Crystal record: Sr2ScAg3 (P4/mmm)

This crystal was derived from Ca2ScAg3 (P4/mmm) by replacing Ca by Sr.

Method
We optimised the atoms and lattice with plane-wave r2SCAN in our DFT code, keeping the symmetry. For comparison we relaxed it with the hybrid HSE06 (our DFT code).

Computing times, on virtual CPUs of a shared AMD EPYC server
Method | k-points | One run
r2SCAN (our DFT code) | 10×10×3 | 43 s on 1 CPU
r2SCAN+D3(BJ)+SOC (our DFT code) | 10×10×3 | 72 s on 1 CPU
mBEEF (VASP) | 10×10×3 | not given
HSE06 (our DFT code) | 8×8×3 | 42 s on 4 CPUs
HSEsol (our DFT code) | 8×8×3 | 40 s on 4 CPUs
One run is the wall time to compute the 6-atom cell from scratch, at fixed geometry with those k-points, plus any analysis of its bands, orbitals and charges, which differs between methods.

The plasma energy is the unscreened one, from the bands' slopes on the Fermi surface, which was sampled on a fine grid of its own, and not on the k-mesh. It is not the plasmon's energy, which is shifted by transitions between bands. Among metals that have been measured, Drude fits to optical data mostly come within 10% of such values for simple and noble metals. They are up to about 40% lower for transition metals and their compounds, and lower still for strongly correlated ones. The mean over directions is a root mean square. The resistivity is only the part that phonons cause in a perfect, ordered crystal, by the Boltzmann equation with harmonic phonons and no thermal expansion. In tests, half of 74 compounds measured 1.1 to 2 times r2SCAN's value, or 1.2 to 2.1 times PBEsol's, in part from their defects. A quarter measured more, carbides often several times as much, and a few about a third less than was computed. The mean over directions is the inverse of the mean conductivity, and is near a polycrystal's value. HSE06 tends to make a metal's bands too wide and its moments too large, so a GGA is often nearer to measurement.

Structure
The crystal is tetragonal (P4/mmm). Its primitive cell in fractional coordinates:
a, b, c = 3.682, 3.682, 11.42 Å; α, β, γ = 90°, 90°, 90°
Sr 0 0 0.3191
Sr 0 0 0.6809
Sc 0 0 0
Ag 0.5 0.5 0.5
Ag 0.5 0.5 0.1265
Ag 0.5 0.5 0.8735

Stability
At 0 K, r2SCAN finds no imaginary vibration in a supercell of 192 atoms.

Properties
Formation energy (eV/atom): r2SCAN gives −0.209, HSE06 gives −0.184
Volume per atom (Å³): r2SCAN gives 25.81, HSE06 gives 26.69
Resistivity from phonons at 300 K (mean over directions), in μΩ cm: r2SCAN gives 25.9
Drude plasma energy (mean over directions), in eV: r2SCAN gives 4.29

It has no band gap in r2SCAN. It has none in HSE06 or HSEsol either.